Crystal record: CrMn2ScN (P4/mmm)

This crystal was modelled from CrMn2GaN (Pmm2; itself made from Mn3GaN by substitution) by rearranging the Cr and Mn atoms into a pattern of space group P4/mmm, then replacing Ga by Sc.

Method
We optimised the atoms and lattice with plane-wave LDA in Quantum ESPRESSO, keeping the symmetry. We then ran rSCAN (VASP) on the result. For comparison we relaxed it with the machine-learned potential PET-OMat-S.

Computing times, on virtual CPUs of a shared Intel Xeon (Granite Rapids) server
Method | k-points | One run
LDA (Quantum ESPRESSO) | 8×8×4 | 4.5 min on 8 CPUs
rSCAN (VASP) | 8×8×4 | not given
PET-OMat-S | n/a | under 1 s on 1 CPU
One run is the wall time to compute the 10-atom cell from scratch, at fixed geometry with those k-points, plus any analysis of its bands, orbitals and charges, which differs between methods.

The density of states is a broadened average over interpolated bands, and can be 20% or more from the value at the Fermi level itself. The formation energy's elemental references include antiferromagnetic fcc Mn. The spins were started parallel, and another order may lie lower.

Structure
The crystal is tetragonal (P4/mmm). Its primitive cell in POSCAR format:
CrMn2ScN
1.0
-3.8019 0 0
0 -3.8019 0
0 0 7.5882
N Cr Mn Sc
2 2 4 2
Direct
0.5 0.5 0.2495
0.5 0.5 0.7495
0 0.5 0.2495
0.5 0 0.2495
0.5 0.5 0.5009
0.5 0.5 0.998
0.5 0 0.7495
0 0.5 0.7495
0 0 0.9928
0 0 0.5061

Properties
Formation energy (eV/atom): LDA gives −0.431, PET-OMat-S gives −0.294
Spin moment per atom (μB): LDA gives 0.53, rSCAN gives 0.79
Volume per atom (Å³): LDA gives 10.97, PET-OMat-S gives 11.77
Bulk modulus (GPa): PET-OMat-S gives 149
Density of states at E_F (states/eV per atom): LDA gives 1.07, rSCAN gives 0.60

It has no band gap in LDA, and the states at the Fermi level are mainly Mn d and Cr d. In VASP, LDA gives a spin moment per atom of 0.48 μB. r2SCAN+rVV10 in our DFT code has no result, as it didn't converge within the allowed steps.

Stability
At 0 K, PET-OMat-S finds no imaginary vibration in a supercell of 40 atoms.